BaSrHfSnO6 (P4/n)

BaSrHfSnO6 was built from Sr2ZrTiO6 (Amm2; itself made from PbZrO3 by substitution) by replacing Ti by Sn, then relaxing it anew from a structure of space group I4/m, then replacing 50% of the Sr by Ba in an ordered pattern, then replacing Zr by Hf, then rearranging the Ba and Sr atoms into a pattern of space group P4/n.

We optimised the atoms and lattice with plane-wave r2SCAN in VASP, keeping the symmetry. We then ran the hybrid HSE06@PBE (GPAW) on the result. For comparison we relaxed it with PBE (VASP) and the machine-learned potential SevenNet-l3i5.

Computing times, on virtual CPUs of a shared server
Method | k-points | One run
r2SCAN (VASP) | 4×4×3 | not given
r2SCAN (GPAW) | 4×4×3 | 21 min on 8 CPUs
PBE (VASP) | 4×4×3 | not given
LAK (VASP) | 4×4×3 | not given
HSE06@PBE (GPAW) | 2×2×2 | 3.3 min on 6 CPUs
SevenNet-l3i5 | n/a | under 1 s on 1 CPU
One run is the wall time to compute the 20-atom cell from scratch, at fixed geometry with those k-points, plus any analysis of its bands, orbitals and charges, which differs between methods.

Tetragonal, P4/n (No. 85, origin choice 1), with a = 5.803 Å, c = 8.257 Å
O 2c (0, 1/2, 0.500), 2c (1/2, 0, 0.000), 8g (0.222, 0.222, 0.257)
Sn 2c (0, 1/2, 0.252)
Ba 2a (0, 0, 0)
Sr 2b (0, 0, 1/2)
Hf 2c (1/2, 0, 0.255)

Hf has 6 O at 2.03 to 2.10 Å; Sn has 6 O at 2.04 to 2.08 Å.

Method | Band gap (eV) | Formation energy (eV/atom) | Volume per atom (Å³) | Harmonic-mean electron mass (m_e)
r2SCAN | 4.90 | −3.136 | 13.90 | n/a
HSE06@PBE | 5.90 | n/a | n/a | n/a
PBE | 3.78 | −2.816 | 14.25 | 0.372
SevenNet-l3i5 | n/a | −2.801 | 14.33 | n/a

In r2SCAN the gap is direct in this ordered cell; the valence edge is mainly O p; the conduction edge is mainly Sn s and O s.

At 0 K, PBE finds it unstable, with imaginary vibration at the zone centre (down to 59i cm⁻¹).